Relaxed structures: Zr2Pd3NiAl2

One point defect at a time was put into Zr2Pd3NiAl2: Al vacancy (next to 3 Ni and 3 Pd); Ni vacancy. The perfect cell has 32 atoms. Its lattice was held, and the atoms relaxed.

A neutral Al vacancy (next to 3 Ni and 3 Pd) in Zr2Pd3NiAl2 (P3m1), 32-atom cell, relaxed in r2SCAN:
{"group": "P3m1", "cell": {"a": 8.463, "c": 8.49}, "sites": [["Al", "1a", 0, 0, 0.7436], ["Al", "3d", 0.5003, 0.0006, 0.7394], ["Al", "3d", 0.5005, 0.001, 0.2561], ["Ni", "1c", "2/3", "1/3", 0.3293], ["Ni", "3d", 0.1698, 0.3396, 0.3258], ["Pd", "1b", "1/3", "2/3", 0.1548], ["Pd", "1b", "1/3", "2/3", 0.8245], ["Pd", "1c", "2/3", "1/3", 0.6519], ["Pd", "3d", 0.1663, 0.3325, 0.6493], ["Pd", "3d", 0.3275, 0.1637, 0.1628], ["Pd", "3d", 0.3343, 0.1671, 0.83], ["Zr", "1b", "1/3", "2/3", 0.4798], ["Zr", "1c", "2/3", "1/3", 0.0069], ["Zr", "3d", 0.1661, 0.3322, 0.0003], ["Zr", "3d", 0.3284, 0.1642, 0.4838]]}

A neutral Al vacancy (next to 3 Ni and 3 Pd) in Zr2Pd3NiAl2 (P3m1), 32-atom cell, relaxed in PBEsol:
{"group": "P3m1", "cell": {"a": 8.437, "c": 8.389}, "sites": [["Al", "1b", "1/3", "2/3", 0.7448], ["Al", "3d", 0.332, 0.166, 0.2557], ["Al", "3d", 0.3326, 0.1663, 0.7392], ["Ni", "1a", 0, 0, 0.3292], ["Ni", "3d", 0.5024, 0.0047, 0.3258], ["Pd", "1a", 0, 0, 0.6509], ["Pd", "1c", "2/3", "1/3", 0.1555], ["Pd", "1c", "2/3", "1/3", 0.8248], ["Pd", "3d", 0.0005, 0.5002, 0.6496], ["Pd", "3d", 0.1661, 0.3323, 0.8296], ["Pd", "3d", 0.1701, 0.3402, 0.1626], ["Zr", "1a", 0, 0, 0.006], ["Zr", "1c", "2/3", "1/3", 0.4811], ["Zr", "3d", 0.0009, 0.5005, 0], ["Zr", "3d", 0.1698, 0.3395, 0.4844]]}

A neutral Ni vacancy in Zr2Pd3NiAl2 (P3m1), 32-atom cell, relaxed in r2SCAN:
{"group": "P3m1", "cell": {"a": 8.463, "c": 8.49}, "sites": [["Al", "1b", "1/3", "2/3", 0.2597], ["Al", "1b", "1/3", "2/3", 0.7471], ["Al", "3d", 0.3325, 0.1662, 0.7367], ["Al", "3d", 0.3367, 0.1684, 0.2499], ["Ni", "3d", 0.5002, 0.0004, 0.3253], ["Pd", "1a", 0, 0, 0.6465], ["Pd", "1c", "2/3", "1/3", 0.1604], ["Pd", "1c", "2/3", "1/3", 0.827], ["Pd", "3d", 0.0016, 0.5008, 0.6521], ["Pd", "3d", 0.1656, 0.3312, 0.8299], ["Pd", "3d", 0.167, 0.334, 0.1635], ["Zr", "1a", 0, 0, 0.0065], ["Zr", "1c", "2/3", "1/3", 0.4841], ["Zr", "3d", 0.1689, 0.3378, 0.4878], ["Zr", "3d", 0.5005, 0.001, 0.999]]}

A neutral Ni vacancy in Zr2Pd3NiAl2 (P3m1), 32-atom cell, relaxed in PBEsol:
{"group": "P3m1", "cell": {"a": 8.437, "c": 8.389}, "sites": [["Al", "1c", "2/3", "1/3", 0.2587], ["Al", "1c", "2/3", "1/3", 0.7471], ["Al", "3d", 0.1662, 0.3325, 0.2512], ["Al", "3d", 0.167, 0.334, 0.7372], ["Ni", "3d", 0.3329, 0.1665, 0.3257], ["Pd", "1a", 0, 0, 0.1613], ["Pd", "1a", 0, 0, 0.8273], ["Pd", "1b", "1/3", "2/3", 0.6457], ["Pd", "3d", 0.0021, 0.5011, 0.8292], ["Pd", "3d", 0.3348, 0.1674, 0.6519], ["Pd", "3d", 0.5008, 0.0016, 0.1623], ["Zr", "1a", 0, 0, 0.485], ["Zr", "1b", "1/3", "2/3", 0.0058], ["Zr", "3d", 0.3315, 0.1657, 0.9989], ["Zr", "3d", 0.5023, 0.0046, 0.4878]]}
